Relaxed structures: Sc2TiMnSi2

In Sc2TiMnSi2, one Mn atom in 4 was replaced by Cr, Fe or Cu. All runs used one cell of 24 atoms, in which the atoms and the lattice relaxed.

Sc2TiMnSi2 (P-4m2), spin-polarized, relaxed in r2SCAN (doubtful):
{"group": "P-4m2", "cell": {"a": 3.846, "c": 7.041}, "sites": [["Mn", "1b", 0.5, 0.5, 0], ["Sc", "2g", 0, 0.5, 0.3455], ["Si", "2g", 0, 0.5, 0.7499], ["Ti", "1a", 0, 0, 0]]}

Cr substituting for Mn in Sc2TiMnSi2 (P-4m2), 1 in 4, spin-polarized, relaxed in r2SCAN (doubtful):
{"group": "I-4m2", "cell": {"a": 7.7, "c": 14.087}, "sites": [["Cr", "2a", 0, 0, 0], ["Mn", "2b", 0, 0, 0.5], ["Mn", "4f", 0, 0.5, 0.001], ["Sc", "8i", 0, 0.2495, 0.3278], ["Sc", "8i", 0, 0.2502, 0.8271], ["Si", "8i", 0, 0.25, 0.126], ["Si", "8i", 0, 0.2504, 0.6243], ["Ti", "8g", 0.249, 0.249, 0]]}

Cr substituting for Mn in Sc2TiMnSi2 (P-4m2), 1 in 4, spin-polarized, relaxed in PBEsol:
{"group": "I-4m2", "cell": {"a": 7.445, "c": 14.078}, "sites": [["Cr", "2a", 0, 0, 0], ["Mn", "2b", 0, 0, 0.5], ["Mn", "4f", 0, 0.5, 0.5007], ["Sc", "8i", 0, 0.2502, 0.8256], ["Sc", "8i", 0, 0.2502, 0.3248], ["Si", "8i", 0, 0.2488, 0.6237], ["Si", "8i", 0, 0.2515, 0.1226], ["Ti", "8g", 0.248, 0.248, 0.5]]}

Fe substituting for Mn in Sc2TiMnSi2 (P-4m2), 1 in 4, spin-polarized, relaxed in r2SCAN (doubtful):
{"group": "I-4m2", "cell": {"a": 7.673, "c": 14.072}, "sites": [["Fe", "2a", 0, 0, 0], ["Mn", "2b", 0, 0, 0.5], ["Mn", "4f", 0, 0.5, 0.0019], ["Sc", "8i", 0, 0.249, 0.3279], ["Sc", "8i", 0, 0.2502, 0.8256], ["Si", "8i", 0, 0.2476, 0.1258], ["Si", "8i", 0, 0.2514, 0.6232], ["Ti", "8g", 0.2456, 0.2456, 0]]}

Fe substituting for Mn in Sc2TiMnSi2 (P-4m2), 1 in 4, spin-polarized, relaxed in PBEsol:
{"group": "I-4m2", "cell": {"a": 7.439, "c": 14.032}, "sites": [["Fe", "2a", 0, 0, 0], ["Mn", "2b", 0, 0, 0.5], ["Mn", "4f", 0, 0.5, 0.0001], ["Sc", "8i", 0, 0.2497, 0.8251], ["Sc", "8i", 0, 0.2498, 0.3251], ["Si", "8i", 0, 0.2497, 0.1227], ["Si", "8i", 0, 0.2506, 0.6227], ["Ti", "8g", 0.2497, 0.2497, 0]]}

Cu substituting for Mn in Sc2TiMnSi2 (P-4m2), 1 in 4, spin-polarized, relaxed in r2SCAN (doubtful):
{"group": "I-4m2", "cell": {"a": 7.698, "c": 14.006}, "sites": [["Cu", "2a", 0, 0, 0], ["Mn", "2b", 0, 0, 0.5], ["Mn", "4f", 0, 0.5, 0.5006], ["Sc", "8i", 0, 0.2486, 0.8281], ["Sc", "8i", 0, 0.2498, 0.327], ["Si", "8i", 0, 0.2507, 0.1229], ["Si", "8i", 0, 0.2512, 0.6255], ["Ti", "8g", 0.2478, 0.2478, 0.5]]}

Cu substituting for Mn in Sc2TiMnSi2 (P-4m2), 1 in 4, spin-polarized, relaxed in PBEsol:
{"group": "I-4m2", "cell": {"a": 7.484, "c": 13.949}, "sites": [["Cu", "2a", 0, 0, 0], ["Mn", "2b", 0, 0, 0.5], ["Mn", "4f", 0, 0.5, 0.5049], ["Sc", "8i", 0, 0.2456, 0.8296], ["Sc", "8i", 0, 0.2492, 0.3229], ["Si", "8i", 0, 0.2516, 0.6281], ["Si", "8i", 0, 0.2592, 0.1179], ["Ti", "8g", 0.2378, 0.2378, 0.5]]}
